Relaxed structures: KHgSb

A uniaxial stress strained KHgSb along [1-100]. Positive strain is tensile. Indices refer to the conventional cell of the ordered crystal (P63/mmc). The atoms and the rest of the lattice relaxed, so that the only stress is the imposed one.

KHgSb (P63/mmc), relaxed in PBEsol (Quantum ESPRESSO):
{"group": "P6_3/mmc", "cell": {"a": 4.802, "c": 10.138}, "sites": [["Hg", "2d", "1/3", "2/3", 0.75], ["K", "2a", 0, 0, 0], ["Sb", "2c", "1/3", "2/3", 0.25]]}

KHgSb (P63/mmc), -1.5% uniaxial strain along [1-100], relaxed in PBEsol (Quantum ESPRESSO):
{"group": "Cmcm", "cell": {"a": 4.842, "b": 8.192, "c": 10.18}, "sites": [["Hg", "4c", 0, 0.3311, 0.25], ["K", "4a", 0, 0, 0], ["Sb", "4c", 0, 0.3313, 0.75]]}

KHgSb (P63/mmc), -3% uniaxial strain along [1-100], relaxed in PBEsol (Quantum ESPRESSO):
{"group": "Cmcm", "cell": {"a": 4.874, "b": 8.067, "c": 10.237}, "sites": [["Hg", "4c", 0, 0.3292, 0.25], ["K", "4a", 0, 0, 0], ["Sb", "4c", 0, 0.3299, 0.75]]}

KHgSb (P63/mmc), -4.5% uniaxial strain along [1-100], relaxed in PBEsol (Quantum ESPRESSO):
{"group": "Cmcm", "cell": {"a": 4.904, "b": 7.942, "c": 10.29}, "sites": [["Hg", "4c", 0, 0.3278, 0.25], ["K", "4a", 0, 0, 0], ["Sb", "4c", 0, 0.3284, 0.75]]}

KHgSb (P63/mmc), -4.5% uniaxial strain along [1-100], other dimensions held, relaxed in PBEsol (Quantum ESPRESSO):
{"group": "Cmcm", "cell": {"a": 4.801, "b": 7.942, "c": 10.138}, "sites": [["Hg", "4c", 0, 0.3287, 0.25], ["K", "4a", 0, 0, 0], ["Sb", "4c", 0, 0.33, 0.75]]}
